Relaxed structures: TaWSe3Te

A uniaxial stress strained TaWSe3Te along [1-100]. Positive strain is tensile. Indices refer to the conventional cell of the ordered crystal (P3m1). The atoms and the rest of the lattice relaxed, so that the only stress is the imposed one.

TaWSe3Te (P3m1), -1% uniaxial strain along [1-100], relaxed in rev-vdW-DF2 (VASP):
{"group": "Cm", "cell": {"a": 5.876, "b": 3.437, "c": 13.308, "beta": 90.02}, "sites": [["Se", "2a", 0.0009, 0, 0.8882], ["Se", "2a", 0.1655, 0.5, 0.1205], ["Se", "2a", 0.1657, 0.5, 0.3681], ["Ta", "2a", 0.1667, 0.5, 0.7634], ["Te", "2a", 0.0014, 0, 0.6156], ["W", "2a", 0.4998, 0.5, 0.2442]]}

TaWSe3Te (P3m1), +1% uniaxial strain along [1-100], relaxed in rev-vdW-DF2 (VASP):
{"group": "Cm", "cell": {"a": 5.995, "b": 3.417, "c": 13.271, "beta": 90.04}, "sites": [["Se", "2a", 0.0014, 0, 0.8876], ["Se", "2a", 0.3316, 0, 0.1209], ["Se", "2a", 0.332, 0, 0.368], ["Ta", "2a", 0.334, 0, 0.7633], ["Te", "2a", 0.0018, 0, 0.6159], ["W", "2a", 0.4993, 0.5, 0.2443]]}

TaWSe3Te (P3m1), +2% uniaxial strain along [1-100], relaxed in rev-vdW-DF2 (VASP):
{"group": "Cm", "cell": {"a": 6.054, "b": 3.407, "c": 13.255, "beta": 90.08}, "sites": [["Se", "2a", 0.0028, 0, 0.8874], ["Se", "2a", 0.3299, 0, 0.1211], ["Se", "2a", 0.3306, 0, 0.3678], ["Ta", "2a", 0.3347, 0, 0.7633], ["Te", "2a", 0.0035, 0, 0.616], ["W", "2a", 0.4985, 0.5, 0.2444]]}

TaWSe3Te (P3m1), +2% uniaxial strain along [1-100], other dimensions held, relaxed in rev-vdW-DF2 (VASP):
{"group": "Cm", "cell": {"a": 6.054, "b": 3.427, "c": 13.289, "beta": 90.0}, "sites": [["Se", "2a", 0.0018, 0, 0.8868], ["Se", "2a", 0.3312, 0, 0.1217], ["Se", "2a", 0.3312, 0, 0.3673], ["Ta", "2a", 0.3342, 0, 0.7632], ["Te", "2a", 0.0026, 0, 0.6166], ["W", "2a", 0.499, 0.5, 0.2444]]}
